Relaxed structures from a DFT study of Pd on Zr's site in ZrO2 (Pca21)

They can include metastable forms and reference structures, such as a clean host or a free molecule. Learned potentials proposed many of the starting structures, and made any amorphous part.

A periodic cell (O64PdZr31, charge -2), relaxed in r2SCAN:
96
Lattice="10.5722 0 0 5.2861 -10.1442 0 5.2861 0 -10.1948" pbc="T T T"
Pd 10.863 -8.751 -10.006
O 14.631 -9.965 -8.972
O 19.894 -9.868 -9.02
O 11.975 -0.198 -8.972
O 6.681 -0.076 -8.99
O 11.954 -5.322 -8.884
O 17.258 -5.273 -8.908
O 14.611 -4.877 -8.914
O 9.322 -4.847 -8.918
O 16.542 -7.963 -8.368
O 5.991 -2.854 -8.383
O 11.279 -2.901 -8.386
O 8.611 -2.161 -8.361
O 13.917 -2.153 -8.37
O 13.846 -7.26 -8.347
O 8.631 -7.213 -8.304
Zr 5.119 -1.1 -7.755
Zr 18.347 -8.967 -7.722
Zr 15.683 -6.251 -7.655
Zr 7.755 -3.884 -7.666
Zr 13.049 -3.886 -7.651
Zr 10.405 -1.183 -7.703
Zr 13.049 -8.977 -7.611
O 11.192 -8.097 -7.452
Zr 10.378 -6.261 -7.545
O 14.479 -9.965 -6.429
O 9.176 -9.936 -6.444
O 6.485 -5.258 -6.37
O 9.142 -4.886 -6.37
O 14.433 -4.871 -6.368
O 6.576 -0.303 -6.409
O 11.823 -0.196 -6.446
O 11.812 -5.271 -6.328
O 4.597 -2.174 -5.862
O 9.888 -2.195 -5.859
O 7.258 -7.967 -5.843
O 15.187 -7.235 -5.831
O 7.25 -2.932 -5.798
O 12.514 -2.882 -5.834
O 9.865 -7.124 -5.565
O 12.717 -8.097 -5.505
Zr 16.038 -8.974 -5.169
Zr 10.798 -8.901 -5.226
Zr 13.412 -1.165 -5.163
Zr 8.051 -6.26 -5.054
Zr 5.442 -3.862 -5.104
Zr 10.74 -3.878 -5.072
Zr 8.108 -1.196 -5.133
Zr 13.413 -6.252 -5.049
O 9.344 -9.929 -3.901
O 14.647 -9.947 -3.901
O 6.69 -0.212 -3.868
O 11.982 -0.173 -3.929
O 12.009 -5.255 -3.8
O 6.706 -5.242 -3.795
O 9.349 -4.872 -3.809
O 14.66 -4.898 -3.811
O 5.986 -7.962 -3.337
O 5.989 -2.868 -3.278
O 11.281 -2.889 -3.26
O 3.353 -2.192 -3.326
O 8.653 -2.22 -3.334
O 11.233 -7.984 -3.229
O 8.566 -7.227 -3.17
O 13.927 -7.221 -3.185
Zr 7.72 -9.011 -2.577
Zr 13.044 -8.977 -2.615
Zr 10.385 -6.28 -2.563
Zr 7.771 -3.868 -2.554
Zr 5.116 -1.139 -2.619
Zr 5.141 -6.307 -2.504
Zr 13.055 -3.877 -2.538
Zr 10.412 -1.135 -2.541
O 14.293 -10.118 -1.451
O 1.428 -0.431 -1.448
O 9.189 -9.913 -1.317
O 11.782 -5.292 -1.275
O 6.504 -5.243 -1.251
O 3.864 -4.899 -1.273
O 9.135 -4.879 -1.267
O 6.461 -0.191 -1.313
O 7.194 -7.955 -0.753
O 4.558 -2.194 -0.764
O 12.519 -7.986 -0.704
O 4.585 -7.224 -0.67
O 9.851 -7.236 -0.68
O 1.974 -2.968 -0.67
O 7.213 -2.88 -0.726
O 9.882 -2.211 -0.726
Zr 2.799 -1.158 -0.067
Zr 8.097 -1.154 -0.063
Zr 10.73 -8.963 -0.05
Zr 8.061 -6.262 -0.019
Zr 13.399 -6.281 -0.002
Zr 5.421 -3.891 -0.012
Zr 10.741 -3.904 -0.015

A periodic cell (O64PdZr31, charge -2, atomic moments summing to 1.9 μB), relaxed in r2SCAN:
96
Lattice="10.5722 0 0 5.2861 -10.1442 0 5.2861 0 -10.1948" pbc="T T T"
Pd 10.845 -8.817 -9.99
O 14.625 -9.957 -8.939
O 19.854 -9.968 -8.922
O 11.975 -5.286 -8.917
O 17.264 -5.273 -8.913
O 9.333 -4.858 -8.922
O 14.625 -4.881 -8.916
O 6.728 -0.239 -8.871
O 11.959 -0.207 -8.944
O 16.556 -7.971 -8.361
O 13.908 -7.271 -8.389
O 5.979 -2.896 -8.353
O 11.28 -2.9 -8.369
O 8.637 -2.193 -8.358
O 13.917 -2.2 -8.351
O 8.618 -7.225 -8.332
O 11.265 -7.974 -8.027
Zr 18.352 -8.978 -7.7
Zr 15.691 -6.26 -7.664
Zr 7.75 -3.886 -7.662
Zr 13.049 -3.897 -7.652
Zr 10.399 -1.188 -7.682
Zr 5.116 -1.148 -7.694
Zr 13.049 -8.974 -7.639
Zr 10.38 -6.227 -7.62
O 14.451 -9.968 -6.393
O 9.164 -9.94 -6.379
O 6.491 -5.267 -6.368
O 11.791 -5.258 -6.353
O 9.136 -4.877 -6.361
O 14.432 -4.885 -6.371
O 6.514 -0.216 -6.352
O 11.811 -0.202 -6.413
O 7.244 -7.967 -5.835
O 15.158 -7.261 -5.842
O 7.23 -2.897 -5.812
O 12.518 -2.889 -5.811
O 4.586 -2.184 -5.822
O 9.88 -2.188 -5.836
O 12.571 -8.003 -5.717
O 9.88 -7.218 -5.741
Zr 10.751 -8.951 -5.116
Zr 16.038 -8.972 -5.145
Zr 8.082 -6.27 -5.083
Zr 13.392 -6.258 -5.085
Zr 5.446 -3.886 -5.098
Zr 10.735 -3.873 -5.08
Zr 8.101 -1.189 -5.107
Zr 13.392 -1.178 -5.12
O 14.652 -9.945 -3.863
O 11.986 -0.177 -3.881
O 9.356 -9.957 -3.839
O 12.005 -5.258 -3.816
O 6.73 -5.239 -3.819
O 9.365 -4.888 -3.818
O 14.652 -4.894 -3.817
O 6.717 -0.199 -3.817
O 11.263 -7.971 -3.251
O 5.995 -7.944 -3.334
O 8.633 -7.258 -3.259
O 13.916 -7.253 -3.26
O 5.989 -2.874 -3.273
O 11.274 -2.884 -3.255
O 3.344 -2.184 -3.278
O 8.649 -2.213 -3.318
Zr 7.729 -8.978 -2.55
Zr 13.066 -8.976 -2.553
Zr 10.406 -6.268 -2.557
Zr 7.773 -3.877 -2.557
Zr 5.122 -1.165 -2.563
Zr 5.125 -6.295 -2.509
Zr 13.05 -3.88 -2.545
Zr 10.417 -1.14 -2.52
O 14.32 -10.1 -1.386
O 1.347 -0.324 -1.366
O 9.172 -9.919 -1.284
O 11.799 -5.276 -1.279
O 6.503 -5.227 -1.276
O 9.148 -4.878 -1.278
O 3.863 -4.839 -1.277
O 6.465 -0.182 -1.278
O 7.267 -7.894 -0.812
O 12.515 -7.98 -0.705
O 4.545 -7.176 -0.743
O 9.895 -7.228 -0.704
O 1.956 -2.93 -0.681
O 7.214 -2.875 -0.729
O 4.572 -2.171 -0.726
O 9.874 -2.215 -0.713
Zr 10.723 -8.958 -0.022
Zr 8.081 -6.253 -0.028
Zr 13.408 -6.273 -0.016
Zr 5.434 -3.881 -0.019
Zr 10.742 -3.899 -0.005
Zr 2.78 -1.155 -0.036
Zr 8.1 -1.164 -0.015

A periodic cell (O64PdZr31), relaxed in r2SCAN:
96
Lattice="10.5722 0 0 5.2861 -10.1442 0 5.2861 0 -10.1948" pbc="T T T"
Zr 18.694 -6.319 -10.172
Zr 13.39 -6.209 -10.18
Pd 10.988 -8.89 -9.966
O 20.025 -9.924 -9.028
O 14.662 -9.956 -8.926
O 11.997 -5.251 -8.895
O 17.296 -5.261 -8.916
O 14.642 -4.862 -8.911
O 9.355 -4.849 -8.897
O 12.032 -0.161 -8.921
O 6.739 -0.122 -8.933
O 16.573 -7.939 -8.376
O 13.928 -7.236 -8.358
O 6.012 -2.854 -8.401
O 11.294 -2.862 -8.4
O 8.621 -2.159 -8.382
O 8.636 -7.226 -8.331
O 13.927 -2.144 -8.346
O 11.248 -7.944 -8.228
Zr 18.36 -8.939 -7.667
Zr 5.127 -1.168 -7.678
Zr 10.432 -1.176 -7.662
Zr 13.111 -8.929 -7.615
Zr 10.39 -6.188 -7.607
Zr 15.711 -6.242 -7.644
Zr 7.76 -3.882 -7.649
Zr 13.053 -3.861 -7.632
O 14.451 -9.955 -6.384
O 9.158 -9.948 -6.41
O 6.494 -5.252 -6.361
O 14.428 -4.877 -6.356
O 6.526 -0.188 -6.394
O 11.802 -0.183 -6.375
O 11.784 -5.228 -6.346
O 9.127 -4.879 -6.349
O 9.864 -2.194 -5.865
O 7.229 -7.958 -5.835
O 12.514 -7.947 -5.818
O 15.149 -7.271 -5.834
O 9.863 -7.246 -5.785
O 7.208 -2.882 -5.833
O 12.499 -2.867 -5.825
O 4.581 -2.179 -5.832
Zr 10.736 -8.962 -5.118
Zr 16.026 -8.968 -5.109
Zr 8.079 -6.266 -5.078
Zr 13.391 -6.247 -5.079
Zr 5.44 -3.88 -5.085
Zr 10.723 -3.862 -5.063
Zr 8.094 -1.19 -5.12
Zr 13.383 -1.176 -5.115
O 14.639 -9.962 -3.864
O 9.34 -9.95 -3.841
O 6.712 -5.259 -3.81
O 12.009 -5.261 -3.814
O 9.363 -4.915 -3.813
O 14.655 -4.906 -3.796
O 6.701 -0.206 -3.836
O 11.996 -0.21 -3.808
O 8.651 -2.24 -3.35
O 6.003 -7.957 -3.303
O 11.255 -7.965 -3.29
O 13.93 -7.275 -3.264
O 5.995 -2.885 -3.272
O 11.28 -2.893 -3.258
O 3.351 -2.209 -3.299
O 8.604 -7.264 -3.228
Zr 13.04 -8.981 -2.561
Zr 10.414 -6.272 -2.552
Zr 7.774 -3.892 -2.561
Zr 5.107 -1.187 -2.572
Zr 7.729 -8.978 -2.543
Zr 5.14 -6.312 -2.516
Zr 13.058 -3.906 -2.549
Zr 10.368 -1.163 -2.531
O 8.948 -0.01 -1.42
O 9.091 -9.993 -1.286
O 6.52 -5.277 -1.26
O 11.793 -5.273 -1.27
O 9.154 -4.885 -1.27
O 6.402 -0.182 -1.266
O 1.103 -0.097 -1.259
O 3.867 -4.963 -1.247
O 1.928 -2.87 -0.754
O 12.499 -7.966 -0.728
O 4.649 -7.356 -0.662
O 9.835 -7.268 -0.725
O 7.208 -2.89 -0.747
O 4.552 -2.228 -0.746
O 9.849 -2.237 -0.736
O 7.256 -7.979 -0.632
Zr 10.719 -8.954 -0.005
Zr 5.453 -3.901 -0.013
Zr 10.743 -3.898 -0.022
Zr 2.808 -1.203 -0.017
Zr 8.076 -1.188 -0.027

A periodic cell (O64PdZr31, charge +2), relaxed in r2SCAN:
96
Lattice="10.5722 0 0 5.2861 -10.1442 0 5.2861 0 -10.1948" pbc="T T T"
Zr 13.44 -6.082 -10.161
Zr 18.514 -6.197 -10.111
Pd 11.061 -9.113 -9.841
O 20.089 -10.033 -8.993
O 14.693 -9.963 -8.929
O 11.959 -5.276 -8.9
O 17.244 -5.226 -8.889
O 9.316 -4.857 -8.911
O 14.611 -4.85 -8.91
O 12.065 -0.128 -8.913
O 6.792 -0.278 -8.818
O 8.693 -7.278 -8.469
O 16.597 -7.885 -8.42
O 13.906 -7.263 -8.421
O 5.987 -2.895 -8.354
O 11.28 -2.87 -8.423
O 8.637 -2.165 -8.377
O 13.911 -2.16 -8.326
O 11.228 -8.057 -8.158
Zr 18.375 -8.927 -7.655
Zr 10.439 -1.187 -7.651
Zr 13.129 -8.932 -7.565
Zr 10.38 -6.221 -7.624
Zr 15.677 -6.248 -7.621
Zr 7.771 -3.854 -7.625
Zr 13.016 -3.856 -7.618
Zr 5.134 -1.23 -7.595
O 9.14 -9.962 -6.399
O 14.457 -9.97 -6.371
O 6.488 -5.258 -6.368
O 9.125 -4.904 -6.366
O 14.409 -4.883 -6.362
O 11.794 -0.181 -6.369
O 11.762 -5.245 -6.341
O 6.525 -0.192 -6.341
O 7.207 -7.944 -5.885
O 15.117 -7.276 -5.856
O 9.848 -2.21 -5.863
O 12.515 -7.946 -5.795
O 9.832 -7.267 -5.826
O 7.201 -2.876 -5.825
O 12.475 -2.874 -5.823
O 4.552 -2.181 -5.785
Zr 10.729 -8.961 -5.121
Zr 16.015 -8.963 -5.119
Zr 8.076 -6.271 -5.104
Zr 13.358 -6.232 -5.072
Zr 5.441 -3.875 -5.115
Zr 10.709 -3.868 -5.055
Zr 8.091 -1.181 -5.1
Zr 13.355 -1.186 -5.116
O 14.632 -9.944 -3.858
O 9.32 -9.946 -3.845
O 11.996 -5.26 -3.792
O 6.695 -5.241 -3.844
O 9.337 -4.915 -3.819
O 14.629 -4.854 -3.824
O 6.686 -0.203 -3.816
O 11.974 -0.21 -3.81
O 6.051 -7.931 -3.36
O 11.258 -7.945 -3.295
O 8.604 -7.276 -3.26
O 13.987 -7.266 -3.25
O 5.99 -2.88 -3.278
O 3.324 -2.184 -3.264
O 8.661 -2.212 -3.325
O 11.279 -2.891 -3.236
Zr 5.186 -6.219 -2.676
Zr 7.762 -9.015 -2.636
Zr 13.038 -8.969 -2.575
Zr 10.389 -6.266 -2.562
Zr 7.767 -3.861 -2.573
Zr 5.111 -1.184 -2.577
Zr 13.041 -3.89 -2.536
Zr 10.359 -1.142 -2.52
O 14.247 -10.103 -1.391
O 9.07 -9.941 -1.273
O 6.543 -5.254 -1.3
O 3.885 -5.132 -1.252
O 9.171 -4.826 -1.274
O 6.397 -0.165 -1.253
O 11.74 -5.263 -1.247
O 1.171 -0.138 -1.218
O 9.712 -7.297 -0.751
O 4.548 -2.256 -0.776
O 12.56 -7.915 -0.75
O 6.867 -7.774 -0.704
O 5.408 -7.476 -0.75
O 1.955 -2.919 -0.705
O 7.212 -2.89 -0.739
O 9.861 -2.188 -0.723
Zr 10.73 -8.937 0.001
Zr 5.446 -3.917 -0.018
Zr 10.724 -3.84 -0.011
Zr 2.852 -1.225 -0.02
Zr 8.074 -1.185 -0.02

A periodic cell (O64PdZr31, charge +2, atomic moments summing to 1.7 μB), relaxed in r2SCAN:
96
Lattice="10.5722 0 0 5.2861 -10.1442 0 5.2861 0 -10.1948" pbc="T T T"
Zr 16.013 -8.953 -10.186
Zr 13.397 -6.225 -10.159
Zr 18.593 -6.265 -10.125
Pd 11.01 -8.941 -9.952
O 20.029 -9.932 -9.024
O 14.678 -9.957 -8.923
O 11.991 -5.261 -8.894
O 17.276 -5.23 -8.902
O 9.345 -4.855 -8.902
O 14.639 -4.865 -8.904
O 12.045 -0.154 -8.914
O 6.756 -0.124 -8.92
O 16.598 -7.909 -8.4
O 8.647 -7.218 -8.355
O 13.942 -7.239 -8.352
O 11.298 -2.861 -8.413
O 6.023 -2.834 -8.406
O 8.64 -2.158 -8.382
O 13.936 -2.155 -8.363
O 11.256 -7.957 -8.243
Zr 18.37 -8.926 -7.669
Zr 5.128 -1.16 -7.669
Zr 10.451 -1.168 -7.655
Zr 13.125 -8.923 -7.605
Zr 10.392 -6.193 -7.607
Zr 15.706 -6.242 -7.626
Zr 7.771 -3.862 -7.635
Zr 13.056 -3.867 -7.635
O 9.162 -9.941 -6.411
O 14.465 -9.947 -6.383
O 6.503 -5.241 -6.362
O 9.139 -4.876 -6.354
O 14.425 -4.875 -6.352
O 6.533 -0.184 -6.391
O 11.808 -0.173 -6.367
O 11.789 -5.234 -6.344
O 9.855 -2.196 -5.859
O 7.223 -7.943 -5.846
O 12.513 -7.943 -5.813
O 15.147 -7.26 -5.817
O 9.859 -7.245 -5.797
O 7.204 -2.869 -5.833
O 12.485 -2.855 -5.837
O 4.564 -2.175 -5.84
Zr 10.731 -8.96 -5.119
Zr 16.032 -8.96 -5.105
Zr 8.089 -6.265 -5.088
Zr 13.377 -6.245 -5.083
Zr 5.437 -3.864 -5.126
Zr 10.725 -3.872 -5.088
Zr 8.091 -1.17 -5.143
Zr 13.372 -1.16 -5.134
O 14.631 -9.958 -3.867
O 9.331 -9.952 -3.837
O 6.695 -5.254 -3.818
O 12.005 -5.256 -3.8
O 9.361 -4.893 -3.807
O 14.653 -4.872 -3.81
O 6.698 -0.219 -3.833
O 12 -0.212 -3.789
O 6.009 -7.952 -3.297
O 11.262 -7.961 -3.295
O 6.001 -2.866 -3.282
O 11.291 -2.865 -3.267
O 8.657 -2.255 -3.345
O 3.348 -2.242 -3.314
O 8.605 -7.26 -3.242
O 13.954 -7.266 -3.241
Zr 13.034 -8.978 -2.582
Zr 5.155 -6.259 -2.62
Zr 10.403 -6.276 -2.554
Zr 5.101 -1.152 -2.56
Zr 7.737 -8.965 -2.534
Zr 7.77 -3.929 -2.542
Zr 13.058 -3.948 -2.518
Zr 10.365 -1.118 -2.518
O 14.234 -10.132 -1.411
O 9.086 -10.006 -1.281
O 6.486 -5.333 -1.252
O 11.764 -5.262 -1.252
O 9.136 -4.895 -1.259
O 6.405 -0.17 -1.263
O 3.867 -5.057 -1.244
O 1.103 -0.11 -1.236
O 1.928 -2.879 -0.759
O 7.2 -2.903 -0.761
O 4.541 -2.259 -0.778
O 9.842 -2.226 -0.755
O 12.557 -7.95 -0.739
O 4.67 -7.537 -0.671
O 9.846 -7.278 -0.734
O 7.264 -8.001 -0.61
Zr 5.448 -3.912 -0.005
Zr 10.715 -3.873 -0.011
Zr 2.822 -1.218 -0.009
Zr 8.072 -1.189 -0.027

A periodic cell (O64PdZr31, charge -4), relaxed in r2SCAN:
96
Lattice="10.5722 0 0 5.2861 -10.1442 0 5.2861 0 -10.1948" pbc="T T T"
Zr 16.015 -3.915 -10.184
Zr 10.695 -3.837 -10.182
Zr 13.304 -6.306 -10.135
Pd 11.376 -8.107 -9.7
O 14.595 -9.967 -8.964
O 11.926 -0.222 -8.968
O 19.806 -10.015 -8.904
O 17.267 -5.294 -8.909
O 11.989 -5.218 -8.861
O 9.345 -4.899 -8.928
O 14.633 -4.911 -8.909
O 6.746 -0.397 -8.803
O 16.543 -8 -8.359
O 8.676 -2.259 -8.39
O 13.944 -2.251 -8.379
O 8.612 -7.234 -8.33
O 13.897 -7.241 -8.267
O 5.972 -2.945 -8.333
O 11.297 -2.884 -8.342
Zr 12.982 -8.999 -7.652
Zr 18.377 -9.01 -7.732
O 11.093 -8.19 -7.665
Zr 15.706 -6.277 -7.657
Zr 7.753 -3.909 -7.666
Zr 10.381 -1.192 -7.703
Zr 5.124 -1.132 -7.718
Zr 10.402 -6.282 -7.603
Zr 13.073 -3.899 -7.63
O 9.178 -9.957 -6.373
O 14.457 -9.999 -6.423
O 6.502 -5.287 -6.351
O 9.155 -4.896 -6.373
O 14.458 -4.886 -6.354
O 11.84 -0.239 -6.449
O 11.809 -5.294 -6.328
O 6.533 -0.273 -6.304
O 7.271 -7.992 -5.871
O 15.184 -7.267 -5.844
O 7.254 -2.921 -5.811
O 12.528 -2.916 -5.788
O 4.59 -2.215 -5.829
O 9.892 -2.207 -5.834
O 9.895 -7.175 -5.679
O 12.627 -8.045 -5.633
Zr 16.041 -8.999 -5.203
Zr 10.777 -8.938 -5.15
Zr 8.085 -6.288 -5.084
Zr 13.425 -6.272 -5.069
Zr 5.465 -3.902 -5.082
Zr 10.742 -3.897 -5.072
Zr 8.109 -1.199 -5.095
Zr 13.413 -1.198 -5.133
O 9.377 -9.978 -3.864
O 14.669 -9.96 -3.883
O 11.982 -0.208 -3.923
O 12.024 -5.266 -3.797
O 6.775 -5.235 -3.789
O 9.381 -4.896 -3.804
O 14.693 -4.919 -3.798
O 6.735 -0.189 -3.801
O 5.995 -7.953 -3.479
O 8.678 -7.298 -3.33
O 13.934 -7.261 -3.279
O 5.992 -2.853 -3.284
O 3.347 -2.196 -3.281
O 8.652 -2.227 -3.312
O 11.263 -7.972 -3.232
O 11.272 -2.888 -3.248
Zr 7.712 -8.997 -2.628
Zr 5.13 -1.157 -2.563
Zr 13.078 -8.956 -2.547
Zr 5.184 -6.368 -2.466
Zr 10.381 -6.284 -2.536
Zr 7.769 -3.873 -2.516
Zr 13.055 -3.889 -2.531
Zr 10.42 -1.133 -2.507
O 14.302 -10.123 -1.414
O 1.362 -0.302 -1.392
O 9.148 -9.877 -1.305
O 11.78 -5.287 -1.266
O 9.117 -4.893 -1.265
O 3.845 -4.821 -1.256
O 6.452 -0.173 -1.283
O 7.156 -7.636 -1.226
O 6.436 -5.147 -1.235
O 4.428 -7.253 -0.856
O 12.464 -7.976 -0.707
O 9.829 -7.246 -0.664
O 1.939 -2.928 -0.678
O 7.199 -2.84 -0.721
O 9.879 -2.229 -0.717
O 4.555 -2.142 -0.735
Zr 10.705 -8.973 -0.031
Zr 13.428 -6.287 -0.027
Zr 2.736 -1.125 -0.047
Zr 8.117 -1.143 -0.013

A periodic cell (O64PdZr31, charge -3, atomic moments summing to 1 μB), relaxed in r2SCAN:
96
Lattice="10.5722 0 0 5.2861 -10.1442 0 5.2861 0 -10.1948" pbc="T T T"
Pd 10.927 -8.642 -9.943
O 14.624 -9.967 -8.968
O 11.945 -0.224 -8.968
O 19.83 -9.969 -8.938
O 11.953 -5.327 -8.888
O 17.259 -5.284 -8.911
O 9.325 -4.869 -8.927
O 14.619 -4.9 -8.914
O 6.723 -0.205 -8.897
O 16.54 -7.987 -8.354
O 5.987 -2.894 -8.358
O 11.279 -2.919 -8.362
O 8.637 -2.2 -8.361
O 13.926 -2.221 -8.365
O 13.84 -7.281 -8.35
O 8.624 -7.232 -8.31
Zr 18.356 -9.002 -7.724
Zr 15.685 -6.268 -7.664
Zr 7.758 -3.902 -7.669
Zr 13.051 -3.914 -7.654
Zr 10.398 -1.195 -7.705
Zr 5.118 -1.124 -7.73
Zr 13.025 -9.008 -7.618
Zr 10.381 -6.299 -7.571
O 11.159 -8.158 -7.442
O 9.175 -9.953 -6.404
O 14.472 -9.983 -6.425
O 6.49 -5.277 -6.373
O 9.156 -4.897 -6.382
O 14.441 -4.887 -6.371
O 6.566 -0.315 -6.356
O 11.826 -0.217 -6.442
O 11.814 -5.299 -6.333
O 7.267 -7.983 -5.84
O 15.186 -7.248 -5.837
O 7.259 -2.941 -5.794
O 12.523 -2.906 -5.817
O 4.594 -2.193 -5.84
O 9.891 -2.201 -5.843
O 9.877 -7.13 -5.585
O 12.711 -8.096 -5.517
Zr 16.047 -8.98 -5.173
Zr 10.798 -8.911 -5.207
Zr 8.063 -6.269 -5.065
Zr 13.414 -6.261 -5.054
Zr 5.453 -3.882 -5.103
Zr 10.741 -3.892 -5.082
Zr 8.111 -1.204 -5.112
Zr 13.408 -1.179 -5.142
O 9.358 -9.939 -3.885
O 14.654 -9.942 -3.889
O 11.979 -0.18 -3.922
O 12.008 -5.256 -3.805
O 6.726 -5.23 -3.801
O 9.355 -4.864 -3.811
O 14.659 -4.895 -3.821
O 6.705 -0.207 -3.839
O 5.994 -7.944 -3.371
O 5.987 -2.865 -3.276
O 11.273 -2.88 -3.263
O 3.35 -2.181 -3.3
O 8.647 -2.207 -3.31
O 11.248 -7.98 -3.222
O 8.611 -7.232 -3.226
O 13.923 -7.221 -3.197
Zr 7.732 -8.989 -2.589
Zr 13.059 -8.975 -2.592
Zr 10.392 -6.274 -2.56
Zr 5.126 -1.139 -2.597
Zr 5.14 -6.3 -2.502
Zr 7.773 -3.865 -2.545
Zr 13.045 -3.87 -2.541
Zr 10.421 -1.125 -2.523
O 14.311 -10.107 -1.424
O 1.419 -0.392 -1.429
O 9.193 -9.903 -1.312
O 11.794 -5.278 -1.279
O 6.499 -5.212 -1.258
O 9.137 -4.88 -1.27
O 3.862 -4.816 -1.285
O 6.473 -0.183 -1.302
O 7.295 -7.873 -0.898
O 12.532 -7.991 -0.693
O 9.902 -7.217 -0.671
O 4.558 -7.124 -0.731
O 1.959 -2.947 -0.667
O 7.213 -2.873 -0.715
O 4.571 -2.165 -0.737
O 9.884 -2.215 -0.719
Zr 2.783 -1.142 -0.052
Zr 10.731 -8.961 -0.042
Zr 8.055 -6.276 -0.024
Zr 13.416 -6.267 -0.027
Zr 5.42 -3.878 -0.011
Zr 10.739 -3.907 -0.003
Zr 8.112 -1.15 -0.035

A periodic cell (O64PdZr31, charge -1, atomic moments summing to 0.9 μB), relaxed in r2SCAN:
96
Lattice="10.5722 0 0 5.2861 -10.1442 0 5.2861 0 -10.1948" pbc="T T T"
Zr 18.677 -6.292 -10.181
Pd 10.86 -8.809 -9.96
O 19.927 -9.88 -8.999
O 6.679 -0.115 -8.971
O 14.631 -9.956 -8.945
O 11.978 -5.271 -8.904
O 17.268 -5.264 -8.909
O 14.621 -4.866 -8.914
O 9.331 -4.836 -8.912
O 11.992 -0.182 -8.949
O 16.558 -7.952 -8.371
O 13.915 -7.247 -8.364
O 5.988 -2.861 -8.376
O 11.279 -2.882 -8.389
O 8.603 -2.15 -8.354
O 13.916 -2.139 -8.354
O 8.621 -7.208 -8.313
O 11.272 -7.951 -8.002
Zr 18.345 -8.949 -7.691
Zr 7.751 -3.874 -7.654
Zr 10.409 -1.179 -7.683
Zr 5.121 -1.133 -7.709
Zr 13.079 -8.951 -7.636
Zr 10.376 -6.192 -7.6
Zr 15.695 -6.244 -7.65
Zr 13.049 -3.87 -7.649
O 14.461 -9.956 -6.395
O 9.167 -9.935 -6.413
O 6.491 -5.254 -6.362
O 14.427 -4.874 -6.364
O 6.536 -0.217 -6.397
O 11.809 -0.186 -6.417
O 11.792 -5.239 -6.345
O 9.13 -4.87 -6.349
O 9.88 -2.188 -5.852
O 7.237 -7.96 -5.831
O 15.164 -7.252 -5.825
O 7.225 -2.896 -5.81
O 12.508 -2.874 -5.826
O 4.591 -2.174 -5.841
O 12.573 -7.998 -5.724
O 9.875 -7.216 -5.725
Zr 10.754 -8.955 -5.135
Zr 16.032 -8.973 -5.135
Zr 8.078 -6.267 -5.073
Zr 13.394 -6.251 -5.074
Zr 5.442 -3.877 -5.095
Zr 10.732 -3.867 -5.065
Zr 8.106 -1.192 -5.12
Zr 13.394 -1.173 -5.138
O 9.346 -9.955 -3.854
O 14.645 -9.955 -3.87
O 11.99 -0.18 -3.888
O 6.713 -5.26 -3.806
O 12.009 -5.261 -3.81
O 9.361 -4.902 -3.811
O 14.66 -4.905 -3.804
O 6.706 -0.208 -3.844
O 5.99 -7.973 -3.292
O 11.254 -7.98 -3.263
O 5.994 -2.885 -3.27
O 3.351 -2.201 -3.302
O 8.656 -2.229 -3.331
O 8.6 -7.261 -3.213
O 13.926 -7.261 -3.241
O 11.287 -2.893 -3.25
Zr 13.056 -8.985 -2.571
Zr 10.401 -6.28 -2.554
Zr 7.776 -3.887 -2.56
Zr 5.12 -1.175 -2.583
Zr 7.724 -9.01 -2.547
Zr 5.139 -6.306 -2.514
Zr 13.061 -3.898 -2.538
Zr 10.411 -1.151 -2.533
O 14.311 -10.11 -1.406
O 1.362 -0.361 -1.384
O 9.177 -9.939 -1.293
O 6.513 -5.263 -1.263
O 11.787 -5.292 -1.271
O 3.869 -4.933 -1.263
O 9.145 -4.888 -1.269
O 6.462 -0.195 -1.288
O 4.561 -2.207 -0.754
O 7.192 -7.979 -0.683
O 12.507 -7.978 -0.717
O 4.596 -7.274 -0.651
O 9.84 -7.256 -0.707
O 1.97 -2.952 -0.685
O 7.215 -2.887 -0.736
O 9.872 -2.218 -0.722
Zr 2.798 -1.173 -0.054
Zr 10.727 -8.966 -0.028
Zr 8.081 -6.247 -0.004
Zr 5.442 -3.896 -0.017
Zr 10.743 -3.902 -0.015
Zr 8.091 -1.173 -0.041
